Relaxed structures: Cd3HgS4

In Cd3HgS4, a fraction x of the Cd atoms was replaced by Zn. Every composition used one cell of 8 atoms with 3 of these sites, and the atoms and the lattice relaxed.

Cd3HgS4 (P-43m), relaxed in HSE06 (our DFT code):
{"group": "P-43m", "cell": {"a": 5.895}, "sites": [["Cd", "3c", 0, 0.5, 0.5], ["Hg", "1a", 0, 0, 0], ["S", "4e", 0.2513, 0.2513, 0.2513]]}

Cd3HgS4 (P-43m), relaxed in WC (GPAW):
{"group": "P-43m", "cell": {"a": 5.839}, "sites": [["Cd", "3c", 0, 0.5, 0.5], ["Hg", "1a", 0, 0, 0], ["S", "4e", 0.2525, 0.2525, 0.2525]]}

Cd3HgS4 (P-43m), relaxed in rev-vdW-DF2 (CP2K):
{"group": "P-43m", "cell": {"a": 5.937}, "sites": [["Cd", "3c", 0, 0.5, 0.5], ["Hg", "1a", 0, 0, 0], ["S", "4e", 0.2524, 0.2524, 0.2524]]}

ZnCd2HgS4 (P-42m), relaxed in PBEsol (our DFT code):
{"group": "P-42m", "cell": {"a": 5.72, "c": 5.709}, "sites": [["Cd", "2f", 0, 0.5, 0.5], ["Hg", "1a", 0, 0, 0], ["S", "4n", 0.265, 0.265, 0.7616], ["Zn", "1d", 0.5, 0.5, 0]]}

ZnCd2HgS4 (P-42m), relaxed in r2SCAN (our DFT code):
{"group": "P-42m", "cell": {"a": 5.77, "c": 5.753}, "sites": [["Cd", "2f", 0, 0.5, 0.5], ["Hg", "1a", 0, 0, 0], ["S", "4n", 0.2655, 0.2655, 0.7619], ["Zn", "1d", 0.5, 0.5, 0]]}

ZnCd2HgS4 (P-42m), relaxed in WC (GPAW):
{"group": "P-42m", "cell": {"a": 5.725, "c": 5.707}, "sites": [["Cd", "2f", 0, 0.5, 0.5], ["Hg", "1a", 0, 0, 0], ["S", "4n", 0.2657, 0.2657, 0.7608], ["Zn", "1d", 0.5, 0.5, 0]]}

ZnCd2HgS4 (P-42m), relaxed in rev-vdW-DF2 (CP2K):
{"group": "P-42m", "cell": {"a": 5.815, "c": 5.803}, "sites": [["Cd", "2f", 0, 0.5, 0.5], ["Hg", "1a", 0, 0, 0], ["S", "4n", 0.2658, 0.2658, 0.7612], ["Zn", "1d", 0.5, 0.5, 0]]}

Zn2CdHgS4 (P-42m), relaxed in rev-vdW-DF2 (CP2K):
{"group": "P-42m", "cell": {"a": 5.642, "c": 5.777}, "sites": [["Cd", "1d", 0.5, 0.5, 0], ["Hg", "1a", 0, 0, 0], ["S", "4n", 0.2522, 0.2522, 0.2783], ["Zn", "2f", 0, 0.5, 0.5]]}

Zn3HgS4 (P-43m), relaxed in WC (GPAW):
{"group": "P-43m", "cell": {"a": 5.488}, "sites": [["Hg", "1a", 0, 0, 0], ["S", "4e", 0.2647, 0.2647, 0.2647], ["Zn", "3c", 0, 0.5, 0.5]]}

Zn3HgS4 (P-43m), relaxed in rev-vdW-DF2 (CP2K):
{"group": "P-43m", "cell": {"a": 5.567}, "sites": [["Hg", "1a", 0, 0, 0], ["S", "4e", 0.2648, 0.2648, 0.2648], ["Zn", "3c", 0, 0.5, 0.5]]}
